Relaxed structures: V2AlC

Films of V2AlC with (10-10) faces were cut to different thicknesses. Each has the bulk's composition, and bare surfaces. Indices refer to the conventional cell of the ordered crystal (P63/mmc). The in-plane lattice was held at the bulk's, and all atoms relaxed.

V2AlC (P63/mmc), relaxed in PBE (GPAW):
{"group": "P6_3/mmc", "cell": {"a": 2.914, "c": 13.15}, "sites": [["Al", "2c", "1/3", "2/3", 0.25], ["C", "2a", 0, 0, 0], ["V", "4f", "1/3", "2/3", 0.5853]]}

The (10-10) surface of V2AlC (P63/mmc), 5.0 Å film, relaxed in PBE (GPAW):
16
Lattice="2.9137 0 0 0 13.1496 0 0 0 17.1976" pbc="T T F"
Al 0 3.287 5.455
C 1.457 7.118 7.324
V 0 8.486 7.274
V 0 11.239 7.274
C 1.457 12.607 7.324
Al 1.457 3.287 7.748
V 0 0.781 7.767
V 0 5.794 7.767
V 1.457 7.356 9.431
Al 0 9.862 9.45
V 1.457 12.369 9.431
C 0 0.543 9.874
V 1.457 1.911 9.923
V 1.457 4.664 9.923
C 0 6.032 9.874
Al 1.457 9.862 11.743

The (10-10) surface of V2AlC (P63/mmc), 7.6 Å film, relaxed in PBE (GPAW):
24
Lattice="2.9137 0 0 0 13.1496 0 0 0 19.7161" pbc="T T F"
Al 0 3.287 6.456
V 0 8.017 6.762
V 0 11.708 6.762
C 1.457 6.77 7.202
C 1.457 12.955 7.202
V 0 0.936 8.031
V 0 5.639 8.031
Al 0 9.862 8.498
Al 1.457 3.287 8.805
V 1.457 7.719 9.118
V 1.457 12.005 9.118
C 0 0 9.858
C 0 6.575 9.858
V 1.457 1.144 10.598
V 1.457 5.43 10.598
Al 1.457 9.862 10.911
Al 0 3.287 11.218
V 0 7.511 11.685
V 0 12.214 11.685
C 1.457 0.195 12.514
C 1.457 6.38 12.514
V 0 1.442 12.954
V 0 5.133 12.954
Al 0 9.862 13.26

The (10-10) surface of V2AlC (P63/mmc), 10.1 Å film, relaxed in PBE (GPAW):
32
Lattice="2.9137 0 0 0 13.1496 0 0 0 22.2347" pbc="T T F"
Al 0 3.287 6.557
V 0 7.877 6.709
V 0 11.847 6.709
C 1.457 6.664 7.196
C 1.457 13.061 7.196
V 0 0.998 8.084
V 0 5.576 8.084
Al 0 9.862 8.322
Al 1.457 3.287 8.942
V 1.457 7.718 9.06
V 1.457 12.006 9.06
C 0 0.001 9.855
C 0 6.574 9.855
V 1.457 1.114 10.674
V 1.457 5.461 10.674
Al 1.457 9.862 10.764
Al 0 3.287 11.471
V 0 7.688 11.561
V 0 12.036 11.561
C 1.457 -0.001 12.379
C 1.457 6.575 12.379
V 0 1.144 13.175
V 0 5.431 13.175
Al 0 9.862 13.292
Al 1.457 3.287 13.913
V 1.457 7.573 14.15
V 1.457 12.151 14.15
C 0 0.089 15.038
C 0 6.486 15.038
V 1.457 1.302 15.526
V 1.457 5.273 15.526
Al 1.457 9.862 15.678

The (10-10) surface of V2AlC (P63/mmc), 12.6 Å film, relaxed in PBE (GPAW):
40
Lattice="2.9137 0 0 0 13.1496 0 0 0 24.7532" pbc="T T F"
Al 0 3.287 6.56
V 0 7.864 6.697
V 0 11.86 6.697
C 1.457 6.655 7.191
C 1.457 13.07 7.191
V 0 1.004 8.083
V 0 5.571 8.083
Al 0 9.862 8.305
Al 1.457 3.287 8.954
V 1.457 7.71 9.055
V 1.457 12.014 9.055
C 0 0.014 9.852
C 0 6.56 9.852
V 1.457 1.121 10.685
V 1.457 5.453 10.685
Al 1.457 9.862 10.739
Al 0 3.287 11.507
V 0 7.697 11.542
V 0 12.027 11.542
C 1.457 0 12.377
C 1.457 6.575 12.377
V 0 1.122 13.211
V 0 5.453 13.211
Al 0 9.862 13.246
Al 1.457 3.287 14.014
V 1.457 7.696 14.068
V 1.457 12.028 14.068
C 0 6.589 14.901
C 0 13.135 14.901
V 1.457 1.135 15.698
V 1.457 5.439 15.698
Al 1.457 9.862 15.8
Al 0 3.287 16.449
V 0 7.578 16.67
V 0 12.146 16.67
C 1.457 0.08 17.563
C 1.457 6.495 17.563
V 0 1.289 18.056
V 0 5.285 18.056
Al 0 9.862 18.194
